Relaxed structures: CaMn2PAs

Films of CaMn2PAs with (11-20) faces were cut to different thicknesses. Each has the bulk's composition, and bare surfaces. The in-plane lattice was held at the bulk's, and all atoms relaxed.

CaMn2PAs (P3m1), spin-polarized, relaxed in LDA:
{"group": "P3m1", "cell": {"a": 3.745, "c": 6.737}, "sites": [["As", "1c", "2/3", "1/3", 0.2736], ["Ca", "1b", "1/3", "2/3", 0.9896], ["Mn", "1a", 0, 0, 0.3957], ["Mn", "1c", "2/3", "1/3", 0.6222], ["P", "1a", 0, 0, 0.7189]]}

The (11-20) surface of CaMn2PAs (P3m1), 3.7 Å film, spin-polarized, relaxed in LDA:
10
Lattice="6.737 0 0 0 6.4869 0 0 0 14.8729" pbc="T T F"
As 4.941 5.428 6.229
Ca 0.006 1.136 6.474
P 1.843 3.207 6.508
Mn 2.582 5.267 6.645
Mn 4.102 3.341 6.784
Mn 4.102 0.098 8.089
Mn 2.582 2.024 8.227
Ca 0.006 4.379 8.399
P 1.843 6.451 8.365
As 4.941 2.185 8.644

The (11-20) surface of CaMn2PAs (P3m1), 7.5 Å film, spin-polarized, relaxed in LDA:
20
Lattice="6.737 0 0 0 6.4869 0 0 0 18.6187" pbc="T T F"
As 4.865 5.545 6.285
Ca 0.11 1.059 6.452
P 1.877 3.166 6.577
Mn 4.069 3.408 6.689
Mn 2.582 5.249 6.812
Ca 0.003 4.345 8.285
P 1.848 0.049 8.448
Mn 2.577 2.135 8.428
As 4.935 2.106 8.378
Mn 4.082 6.454 8.358
P 1.848 3.293 10.171
As 4.935 5.349 10.241
Mn 2.577 5.378 10.19
Ca 0.003 1.102 10.334
Mn 4.082 3.21 10.26
Mn 2.582 2.006 11.807
Mn 4.069 0.164 11.93
P 1.877 6.409 12.042
Ca 0.11 4.303 12.167
As 4.865 2.301 12.334
